Relaxed structures: ZrSi2

The amount of Ge in ZrSi2 was varied, by putting it in place of one Si atom (next to 4 Si and 4 Zr) in cells of 30, 12 and 6 atoms. In each cell the atoms and the lattice relaxed.

Ge substituting for Si (next to 4 Si and 4 Zr) in ZrSi2 (Cmcm), 5% Ge, relaxed in r2SCAN:
30
Lattice="3.6897 0 -7.3386 7.3912 0 3.6754 1.8448 -7.4458 -3.6693" pbc="T T T"
Zr 5.538 -5.87 -8.254
Si 3.692 -6.679 -6.421
Si 7.383 -6.679 -6.418
Si 11.08 -6.677 -6.418
Si 5.537 -3.718 -6.42
Si 9.206 -3.717 -6.387
Zr 3.691 -1.577 -6.423
Zr 7.384 -1.577 -6.417
Zr 5.537 -5.87 -4.585
Zr 9.233 -5.87 -4.582
Si 3.685 -3.729 -4.592
Si 7.38 -3.727 -4.577
Si 11.086 -3.727 -4.587
Si 5.537 -0.77 -4.585
Si 9.233 -0.767 -4.582
Si 3.693 -6.68 -2.75
Si 5.51 -3.719 -2.775
Si 9.261 -3.717 -2.777
Zr 3.693 -1.575 -2.75
Zr 7.386 -1.569 -2.758
Si 7.386 -6.677 -2.747
Si 1.875 -3.719 -2.726
Zr 5.531 -5.876 -0.913
Zr 9.246 -5.876 -0.913
Si 3.701 -3.729 -0.909
Ge 7.388 -3.729 -0.913
Si 1.848 -0.77 -0.916
Si 5.541 -0.766 -0.912
Si 9.235 -0.766 -0.913
Zr 7.391 -1.569 0.932

Ge substituting for Si (next to 4 Si and 4 Zr) in ZrSi2 (Cmcm), 5% Ge, relaxed in PBE:
30
Lattice="3.7076 0 -7.3637 7.4283 0 3.6885 1.8538 -7.407 -3.6818" pbc="T T T"
Zr 5.565 -5.848 -8.282
Si 3.71 -6.622 -6.444
Si 7.419 -6.622 -6.439
Si 11.135 -6.62 -6.439
Si 5.565 -3.699 -6.442
Si 9.25 -3.697 -6.407
Zr 3.71 -1.56 -6.445
Zr 7.42 -1.56 -6.438
Zr 5.565 -5.848 -4.601
Zr 9.279 -5.848 -4.597
Si 3.702 -3.709 -4.609
Si 7.415 -3.708 -4.592
Si 11.143 -3.708 -4.603
Si 5.564 -0.788 -4.6
Si 9.279 -0.785 -4.597
Si 3.711 -6.622 -2.76
Si 7.423 -6.62 -2.755
Si 5.535 -3.699 -2.785
Si 9.308 -3.697 -2.788
Zr 3.711 -1.558 -2.76
Zr 7.422 -1.551 -2.768
Si 1.887 -3.699 -2.734
Zr 5.557 -5.854 -0.916
Zr 9.293 -5.854 -0.915
Si 3.72 -3.709 -0.911
Ge 7.425 -3.709 -0.915
Si 1.858 -0.788 -0.919
Si 5.569 -0.785 -0.915
Si 9.281 -0.785 -0.916
Zr 7.428 -1.551 0.937

Ge substituting for Si (next to 4 Si and 4 Zr) in ZrSi2 (Cmcm), 12.5% Ge, relaxed in r2SCAN:
12
Lattice="-3.7053 0 -3.6796 3.7053 0 -3.6796 -1.8526 -7.4513 0" pbc="T T T"
Zr -0.001 -1.569 -6.451
Zr -1.862 -5.881 -4.599
Ge -0.002 -3.731 -4.599
Si -1.85 -0.767 -4.599
Si 1.849 -0.766 -4.599
Si -3.705 -6.686 -2.758
Si 0 -6.686 -2.761
Si -1.85 -3.721 -2.759
Si 1.855 -3.721 -2.76
Zr -0.001 -1.569 -2.748
Zr -1.841 -5.881 -0.92
Si -0.003 -3.73 -0.92

Ge substituting for Si (next to 4 Si and 4 Zr) in ZrSi2 (Cmcm), 12.5% Ge, relaxed in PBE:
12
Lattice="-3.7233 0.0001 -3.6949 3.7233 -0.0001 -3.6949 -1.8616 -7.412 0" pbc="T T T"
Zr -0.001 -1.551 -6.48
Zr -1.873 -5.86 -4.619
Ge -0.001 -3.71 -4.619
Si -1.857 -0.783 -4.619
Si 1.856 -0.784 -4.619
Si -3.723 -6.629 -2.768
Si 0.001 -6.629 -2.774
Si -1.86 -3.703 -2.771
Si 1.863 -3.703 -2.772
Zr -0.001 -1.551 -2.758
Zr -1.848 -5.86 -0.924
Si -0.002 -3.709 -0.924

Ge substituting for Si (next to 4 Si and 4 Zr) in ZrSi2 (Cmcm), 25% Ge, relaxed in r2SCAN:
6
Lattice="0 0 -3.6938 -3.7198 0 0 -1.8599 7.4788 0" pbc="T T T"
Si -1.86 0.761 -2.77
Si -3.72 3.744 -2.77
Zr -1.86 5.917 -2.77
Zr -3.72 1.565 -0.923
Ge -1.86 3.735 -0.923
Si -3.72 6.715 -0.923

Ge substituting for Si (next to 4 Si and 4 Zr) in ZrSi2 (Cmcm), 25% Ge, relaxed in PBE:
6
Lattice="0 0 -3.7106 -3.741 0 0 -1.8705 7.4449 0" pbc="T T T"
Si -1.871 0.778 -2.783
Si -3.741 3.726 -2.783
Zr -1.871 5.902 -2.783
Zr -3.741 1.545 -0.928
Ge -1.871 3.718 -0.928
Si -3.741 6.665 -0.928
